Monoclinic CaTa2NbO8 from first principles

This crystal was derived from CaNb3O8 (Cm) by replacing 66.7% of the Nb by Ta in an ordered pattern.

Method
VASP relaxed the cell in r2SCAN, with PBE PAW potentials (O, Ca_sv, Nb_sv, Ta_pv), a 520 eV cutoff, Gaussian smearing of 0.1 eV. A copy was also relaxed with the machine-learned potential MACE-MPA-0.

Computing times, on virtual CPUs of a shared Intel Xeon server
Method | k-points | One run
r2SCAN (VASP) | 9×9×5 | not given
MACE-MPA-0 | n/a | under 1 s on 1 CPU
PBEsol+DMFT (w2dynamics) | 10×10×6 | 17 min on 8 CPUs
One run is the wall time to compute the 12-atom cell from scratch, at fixed geometry with those k-points, plus any analysis of its bands, orbitals and charges, which differs between methods. DMFT's k-points and times are for primitive cells, which can have fewer atoms, and one run covers its bands and all the iterations of its loop.

The density of states is a broadened average over interpolated bands, and can be 20% or more from the value at the Fermi level itself.

Structure
The crystal is monoclinic (Cm). Its primitive cell in POSCAR format:
CaTa2NbO8
1.0
6.5999 -1.9555 0.0467
6.5999 1.9555 0.0467
-1.8733 0 6.6754
O Ca Ta Nb
8 1 2 1
Direct
0.0718 0.0718 0.3253
0.1474 0.1474 0.9122
0.2479 0.2479 0.6419
0.3365 0.3365 0.2983
0.4231 0.4231 0.9071
0.5551 0.5551 0.6141
0.8113 0.8113 0.0078
0.9359 0.9359 0.6185
0.999 0.999 0.0069
0.0946 0.0946 0.5904
0.2951 0.2951 0.0105
0.3869 0.3869 0.585

Properties
Method | Formation energy (eV/atom) | Volume per atom (Å³) | Bulk modulus (GPa) | Density of states within 0.4 eV of E_F (states/eV per atom)
r2SCAN | −3.057 | 14.39 | n/a | 0.27
MACE-MPA-0 | −2.968 | 14.87 | 129 | n/a

It has no band gap in r2SCAN, and the states at the Fermi level are mainly Nb d and Ta d. Dynamical mean-field theory (PBEsol+DMFT in w2dynamics; U = 3.1 eV and J = 0.48 eV on Nb d; a static U of 8 eV on O p) describes the paramagnet at 600 K. Such results depend on U and J, and some true Mott insulators stay metals. The paramagnet is a metal whose quasiparticles are damped, so its mass enhancement is rough. It has a mass enhancement of 1.8 and no large unscreened d moment.

Stability
At 0 K, MACE-MPA-0 finds no imaginary vibration in a supercell of 48 atoms. Its r2SCAN energy of mixing from CaNb3O8 and CaTa3O8 in the Cm structure is −12 meV/atom.